Relaxed structures: Ca4Bi2O

In Ca4Bi2O, one Bi atom in 10 was replaced by As or Se. All runs used one cell of 35 atoms, in which the atoms and the lattice relaxed.

Ca4Bi2O (I4/mmm), relaxed in PBE0:
{"group": "I4/mmm", "cell": {"a": 4.736, "c": 16.557}, "sites": [["Bi", "4e", 0, 0, 0.1405], ["Ca", "4c", 0, 0.5, 0], ["Ca", "4e", 0, 0, 0.3367], ["O", "2b", 0, 0, 0.5]]}

As substituting for Bi in Ca4Bi2O (I4/mmm), 1 in 10, relaxed in PBE0:
{"group": "I4", "cell": {"a": 10.53, "c": 16.56}, "sites": [["As", "2a", 0, 0, 0.5294], ["Bi", "2a", 0, 0, 0.7996], ["Bi", "8c", 0.0995, 0.2977, 0.3], ["Bi", "8c", 0.1007, 0.302, 0.0182], ["Ca", "2a", 0, 0, 0.3473], ["Ca", "2a", 0, 0, 0.9979], ["Ca", "4b", 0, 0.5, 0.1578], ["Ca", "8c", 0.0981, 0.2937, 0.4991], ["Ca", "8c", 0.0993, 0.8024, 0.6572], ["Ca", "8c", 0.0993, 0.3001, 0.8261], ["Ca", "8c", 0.0996, 0.8016, 0.1578], ["O", "2a", 0, 0, 0.1419], ["O", "8c", 0.0996, 0.2992, 0.6522]]}
